Relaxed structures: Ti2CGe

A uniaxial stress strained Ti2CGe along [0001]. Positive strain is tensile. Indices refer to the conventional cell of the ordered crystal (P63/mmc). The atoms and the rest of the lattice relaxed, so that the only stress is the imposed one.

Ti2CGe (P63/mmc), relaxed in RPBE (VASP):
{"group": "P6_3/mmc", "cell": {"a": 3.112, "c": 13.119}, "sites": [["C", "2a", 0, 0, 0], ["Ge", "2d", "1/3", "2/3", 0.75], ["Ti", "4f", "1/3", "2/3", 0.0885]]}

Ti2CGe (P63/mmc), -1.5% uniaxial strain along [0001], relaxed in PBEsol (our DFT code):
{"group": "P6_3/mmc", "cell": {"a": 3.066, "c": 12.691}, "sites": [["C", "2a", 0, 0, 0], ["Ge", "2d", "1/3", "2/3", 0.75], ["Ti", "4f", "1/3", "2/3", 0.0896]]}

Ti2CGe (P63/mmc), -1.5% uniaxial strain along [0001], relaxed in RPBE (VASP):
{"group": "P6_3/mmc", "cell": {"a": 3.124, "c": 12.922}, "sites": [["C", "2a", 0, 0, 0], ["Ge", "2d", "1/3", "2/3", 0.75], ["Ti", "4f", "1/3", "2/3", 0.0889]]}

Ti2CGe (P63/mmc), -1.5% uniaxial strain along [0001], relaxed in r2SCAN (our DFT code):
{"group": "P6_3/mmc", "cell": {"a": 3.096, "c": 12.716}, "sites": [["C", "2a", 0, 0, 0], ["Ge", "2d", "1/3", "2/3", 0.75], ["Ti", "4f", "1/3", "2/3", 0.0898]]}

Ti2CGe (P63/mmc), -0.75% uniaxial strain along [0001], relaxed in PBEsol (our DFT code):
{"group": "P6_3/mmc", "cell": {"a": 3.059, "c": 12.788}, "sites": [["C", "2a", 0, 0, 0], ["Ge", "2d", "1/3", "2/3", 0.75], ["Ti", "4f", "1/3", "2/3", 0.0894]]}

Ti2CGe (P63/mmc), -0.75% uniaxial strain along [0001], relaxed in RPBE (VASP):
{"group": "P6_3/mmc", "cell": {"a": 3.118, "c": 13.021}, "sites": [["C", "2a", 0, 0, 0], ["Ge", "2d", "1/3", "2/3", 0.75], ["Ti", "4f", "1/3", "2/3", 0.0887]]}

Ti2CGe (P63/mmc), -0.75% uniaxial strain along [0001], relaxed in r2SCAN (our DFT code):
{"group": "P6_3/mmc", "cell": {"a": 3.09, "c": 12.812}, "sites": [["C", "2a", 0, 0, 0], ["Ge", "2d", "1/3", "2/3", 0.75], ["Ti", "4f", "1/3", "2/3", 0.0895]]}

Ti2CGe (P63/mmc), +0.75% uniaxial strain along [0001], relaxed in PBEsol (our DFT code):
{"group": "P6_3/mmc", "cell": {"a": 3.047, "c": 12.981}, "sites": [["C", "2a", 0, 0, 0], ["Ge", "2d", "1/3", "2/3", 0.75], ["Ti", "4f", "1/3", "2/3", 0.089]]}

Ti2CGe (P63/mmc), +0.75% uniaxial strain along [0001], relaxed in RPBE (VASP):
{"group": "P6_3/mmc", "cell": {"a": 3.106, "c": 13.218}, "sites": [["C", "2a", 0, 0, 0], ["Ge", "2d", "1/3", "2/3", 0.75], ["Ti", "4f", "1/3", "2/3", 0.0883]]}

Ti2CGe (P63/mmc), +0.75% uniaxial strain along [0001], relaxed in r2SCAN (our DFT code):
{"group": "P6_3/mmc", "cell": {"a": 3.079, "c": 13.006}, "sites": [["C", "2a", 0, 0, 0], ["Ge", "2d", "1/3", "2/3", 0.75], ["Ti", "4f", "1/3", "2/3", 0.0891]]}

Ti2CGe (P63/mmc), +1.5% uniaxial strain along [0001], relaxed in PBEsol (our DFT code):
{"group": "P6_3/mmc", "cell": {"a": 3.041, "c": 13.078}, "sites": [["C", "2a", 0, 0, 0], ["Ge", "2d", "1/3", "2/3", 0.75], ["Ti", "4f", "1/3", "2/3", 0.0888]]}

Ti2CGe (P63/mmc), +1.5% uniaxial strain along [0001], relaxed in RPBE (VASP):
{"group": "P6_3/mmc", "cell": {"a": 3.1, "c": 13.316}, "sites": [["C", "2a", 0, 0, 0], ["Ge", "2d", "1/3", "2/3", 0.75], ["Ti", "4f", "1/3", "2/3", 0.0881]]}

Ti2CGe (P63/mmc), +1.5% uniaxial strain along [0001], relaxed in r2SCAN (our DFT code):
{"group": "P6_3/mmc", "cell": {"a": 3.073, "c": 13.103}, "sites": [["C", "2a", 0, 0, 0], ["Ge", "2d", "1/3", "2/3", 0.75], ["Ti", "4f", "1/3", "2/3", 0.0888]]}

Ti2CGe (P63/mmc), +1.5% uniaxial strain along [0001], relaxed in LDA (CP2K):
{"group": "P6_3/mmc", "cell": {"a": 3.019, "c": 12.938}, "sites": [["C", "2a", 0, 0, 0], ["Ge", "2d", "1/3", "2/3", 0.75], ["Ti", "4f", "1/3", "2/3", 0.089]]}

Ti2CGe (P63/mmc), +1.5% uniaxial strain along [0001], other dimensions held, relaxed in PBEsol (our DFT code):
{"group": "P6_3/mmc", "cell": {"a": 3.053, "c": 13.078}, "sites": [["C", "2a", 0, 0, 0], ["Ge", "2d", "1/3", "2/3", 0.75], ["Ti", "4f", "1/3", "2/3", 0.0886]]}

Ti2CGe (P63/mmc), +1.5% uniaxial strain along [0001], other dimensions held, relaxed in RPBE (VASP):
{"group": "P6_3/mmc", "cell": {"a": 3.112, "c": 13.316}, "sites": [["C", "2a", 0, 0, 0], ["Ge", "2d", "1/3", "2/3", 0.75], ["Ti", "4f", "1/3", "2/3", 0.0879]]}

Ti2CGe (P63/mmc), +1.5% uniaxial strain along [0001], other dimensions held, relaxed in r2SCAN (our DFT code):
{"group": "P6_3/mmc", "cell": {"a": 3.084, "c": 13.103}, "sites": [["C", "2a", 0, 0, 0], ["Ge", "2d", "1/3", "2/3", 0.75], ["Ti", "4f", "1/3", "2/3", 0.0887]]}
